Crystal record: CdAlPTe (R3m)

CdAlPTe was built from CdAlSbTe (R3m) by replacing Sb by P.

How was it computed?
VASP relaxed the cell in r2SCAN, with PBE PAW potentials (Al, P, Cd, Te), a 450 eV cutoff, Gaussian smearing of 0.02 eV. That geometry also served for the hybrid HSE06 (PySCF). A copy was also relaxed with PBEsol (VASP).

Computing times, on virtual CPUs of a shared Intel Xeon server
Method | k-points | One run
r2SCAN (VASP) | 8×8×8 | not given
r2SCAN (GPAW) | 8×8×8 | 3.2 min on 4 CPUs
PBEsol (VASP) | 8×8×8 | not given
MVS (VASP) | 8×8×8 | not given
MS2 (GPAW) | 8×8×8 | 8.7 min on 2 CPUs
HSE06 (PySCF) | 4×4×4 | not given
HSE12 (VASP) | 4×4×4 | not given
RPA@r2SCAN (VASP) | n/a | not given
One run is the wall time to compute the 4-atom cell from scratch, at fixed geometry with those k-points, plus any analysis of its bands, orbitals and charges, which differs between methods. Semilocal runs correct the energies, forces and stresses of HSE12 (VASP) for a coarse k-mesh, and a single run's time leaves them out. The RPA's time for a cell covers about twenty starts of its program, on the primitive cell and several k-meshes, which count as one run.

Spin-orbit coupling is left out of the properties listed below, though the crystal holds Te. The formation energy's elemental references include orthorhombic P.

Where are the atoms?
The crystal is trigonal (R3m). Its primitive cell in extended XYZ format, in Å:
4
Lattice="-4.1333 0 0 2.0666 -3.5795 0 2.0666 1.1932 7.2027" pbc="T T T"
Al 2.067 -1.193 3.855
Cd 0 -2.386 6.997
P 0 -2.386 4.476
Te -2.067 -1.193 1.213

Al has 3 P at 2.47 and 1 Te at 2.64 Å; Cd has 1 P at 2.52 and 3 Te at 2.78 Å.

What does the calculation predict?
Property | r2SCAN | HSE06 | PBEsol
Band gap (eV) | 0.92 | 1.07 | 0.47
Formation energy (eV/atom) | −0.459 | n/a | −0.310
Volume per atom (Å³) | 26.64 | n/a | 26.26
Bulk modulus (GPa) | 60 | n/a | 59
Harmonic-mean electron mass (m_e) | 0.151 | n/a | 0.109
Harmonic-mean hole mass (m_e) | 0.29 | n/a | 0.21

In r2SCAN the gap is direct; the valence edge is mainly Te p; the conduction edge is mainly P s and Al s. MVS in the program VASP disagrees on the band gap, giving 1.58 eV. The hybrid HSE12 in the program VASP disagrees on the band gap, giving 1.50 eV.

What is known of its stability?
At 0 K, PBEsol finds no imaginary vibration at the zone centre. The RPA's numerical error is about 5 meV per atom in a crystal with a clear gap and 15 in one without, or at times three times that, so it doesn't resolve smaller differences. In RPA@r2SCAN (VASP), at the r2SCAN geometry, this crystal's formation energy from the elements is −0.495 eV/atom.